CrGeTe2 (Pnnm)

The starting structure is that of CrTe (Pnma), with half of the Cr replaced by Ge in one ordered arrangement.

Method
We optimised the atoms and lattice with plane-wave PBEsol in VASP, keeping the symmetry. For comparison we relaxed it with the machine-learned potential PET-OMat-S.

Computing times, on virtual CPUs of a shared server
Method | k-points | One run
PBEsol (VASP) | 10×6×5 | 2.1 min on 8 CPUs
HSE06 (VASP) | 5×3×3 | 5.4 min on 12 CPUs
PET-OMat-S | n/a | under 1 s on 1 CPU
One run is the wall time to compute the 8-atom cell from scratch, at fixed geometry with those k-points, plus any analysis of its bands, orbitals and charges, which differs between methods.

The density of states is a broadened average over interpolated bands, and can be 20% or more from the value at the Fermi level itself. Bulk CrGeTe2 was computed with parallel spins. At its relaxed geometry under PBEsol, one antiparallel start ends about 165 meV per magnetic atom higher, and no other order was tried.

Properties
Property | Method and value
Formation energy (eV/atom) | PBEsol gives 0.054, PET-OMat-S gives 0.003
Spin moment per atom (μB) | PBEsol gives 1.00
Volume per atom (Å³) | PBEsol gives 24.25, PET-OMat-S gives 25.86
Bulk modulus (GPa) | PET-OMat-S gives 47
Density of states at E_F (states/eV per atom) | PBEsol gives 0.28

It has no band gap in PBEsol, and the states at the Fermi level are mainly Cr d.

Stability
At 0 K, PET-OMat-S finds it unstable, with imaginary vibration at the zone centre (down to 28i cm⁻¹). In PBEsol it is unstable against its elements.

Structure
The crystal is orthorhombic (Pnnm). Its primitive cell in POSCAR format:
CrGeTe2
1.0
4.0382 0 0
0 6.695 0
0 0 7.1755
Cr Ge Te
2 2 4
Direct
0 0.25 0.25
0.5 0.75 0.75
0 0.75 0.25
0.5 0.25 0.75
0 0.5145 0.9152
0 0.9855 0.5848
0.5 0.0145 0.0848
0.5 0.4855 0.4152